AgTi2As3 (P-4m2)

AgTi2As3 was modelled from CuHf2Sb3 (P-4m2) by replacing Sb by As, then replacing Hf by Ti, then replacing Cu by Ag.

The geometry is from r2SCAN (our DFT code, 500 eV cutoff) under symmetry constraints. Values from the hybrid HSE06 (our DFT code), PBEsol (our DFT code) and the machine-learned potential PET-OMat-S follow a separate relaxation.

Computing times, on virtual CPUs of a shared AMD EPYC server
Method | k-points | One run
r2SCAN (our DFT code) | 11×11×5 | 56 s on 1 CPU
r2SCAN (VASP) | 11×11×5 | not given
PBEsol (our DFT code) | 11×11×5 | 34 s on 1 CPU
rSCAN (VASP) | 11×11×5 | not given
OFR2 (VASP) | 11×11×5 | not given
HSE06 (our DFT code) | 9×9×4 | 1.7 min on 4 CPUs
PET-OMat-S | n/a | under 1 s on 1 CPU
One run is the wall time to compute the 6-atom cell from scratch, at fixed geometry with those k-points, plus any analysis of its bands, orbitals and charges, which differs between methods.

HSE06 tends to make a metal's bands too wide and its moments too large, so a GGA is often nearer to measurement. The density of states is a broadened average over interpolated bands, and can be 20% or more from the value at the Fermi level itself.

Property | Method and value
Formation energy (eV/atom) | r2SCAN gives −0.512, HSE06 gives −0.497, PBEsol gives −0.502, PET-OMat-S gives −0.421
Volume per atom (Å³) | r2SCAN gives 17.31, HSE06 gives 17.10, PBEsol gives 16.78, PET-OMat-S gives 17.61
Bulk modulus (GPa) | PBEsol gives 124, PET-OMat-S gives 105
Density of states at E_F (states/eV per atom) | r2SCAN gives 0.46, HSE06 gives 0.33, PBEsol gives 0.51
Shear modulus (GPa) | PBEsol gives 40, PET-OMat-S gives 28
Highest phonon at Γ (cm⁻¹) | r2SCAN gives 257, HSE06 gives 264, PBEsol gives 270, PET-OMat-S gives 235

It has no band gap in r2SCAN, and the states at the Fermi level are mainly Ti d. It has none in HSE06 either.

At 0 K, r2SCAN finds no imaginary vibration at the zone centre.

The crystal is tetragonal (P-4m2). Its primitive cell in POSCAR format:
AgTi2As3
1.0
3.6537 0 0
0 3.6537 0
0 0 7.7816
Ag As Ti
1 3 2
Direct
0 0 0
0.5 0.5 0
0 0.5 0.6307
0.5 0 0.3693
0 0.5 0.285
0.5 0 0.715